Crystal record: MgInSnPb (P4mm)

This crystal was built from MgInSnBi (P4mm) by replacing Bi by Pb.

PBEsol: plane-wave DFT (VASP), gave the structure
HSE06: hybrid DFT (VASP), at the PBEsol geometry
SevenNet-l3i5: machine-learned potential, relaxed for itself
r2SCAN: meta-GGA DFT (GPAW), relaxed for itself

Computing times, on virtual CPUs of a shared Intel Xeon server
Method | k-points | One run
PBEsol (VASP) | 11×11×4 | not given
r2SCAN (GPAW) | 11×11×4 | 3.1 min on 4 CPUs
TM (VASP) | 11×11×4 | not given
HSE06 (VASP) | 14×14×6 | not given
SevenNet-l3i5 | n/a | under 1 s on 1 CPU
One run is the wall time to compute the 4-atom cell from scratch, at fixed geometry with those k-points, plus any analysis of its bands, orbitals and charges, which differs between methods. HSE06 (VASP) takes its exact exchange from every second k-point along each axis.

The Fermi velocity is from interpolated bands, which at times puts it 10 to 20% too low. HSE06 tends to make a metal's bands too wide and its moments too large, so a GGA is often nearer to measurement. The density of states is a broadened average over interpolated bands, and can be 20% or more from the value at the Fermi level itself.

The crystal is tetragonal (P4mm). Its primitive cell in POSCAR format:
MgInSnPb
1.0
3.3543 0 0
0 3.3543 0
0 0 9.2009
Mg In Sn Pb
1 1 1 1
Direct
0 0 0.9983
0 0 0.482
0.5 0.5 0.2219
0.5 0.5 0.7581

At 0 K, PBEsol finds no imaginary vibration at the zone centre.

Formation energy (eV/atom): PBEsol gives −0.063, SevenNet-l3i5 gives −0.041, r2SCAN gives −0.011
Volume per atom (Å³): PBEsol gives 25.88, SevenNet-l3i5 gives 27.20, r2SCAN gives 26.45
Bulk modulus (GPa): PBEsol gives 46, SevenNet-l3i5 gives 39
Density of states at E_F (states/eV per atom): PBEsol gives 0.42, HSE06 gives 0.35, r2SCAN gives 0.40
Shear modulus (GPa): PBEsol gives 11, SevenNet-l3i5 gives 3
Debye temperature from elasticity (K): PBEsol gives 141, SevenNet-l3i5 gives 73
Highest phonon at Γ (cm⁻¹): PBEsol gives 187, SevenNet-l3i5 gives 170
Mean Fermi velocity (10⁵ m/s): PBEsol gives 10.4, HSE06 gives 12.8, r2SCAN gives 10.7

It has no band gap in PBEsol. It has none in HSE06 either. Local-orbital BLYP in the program SIESTA disagrees on the volume per atom, giving 30.27 Å³.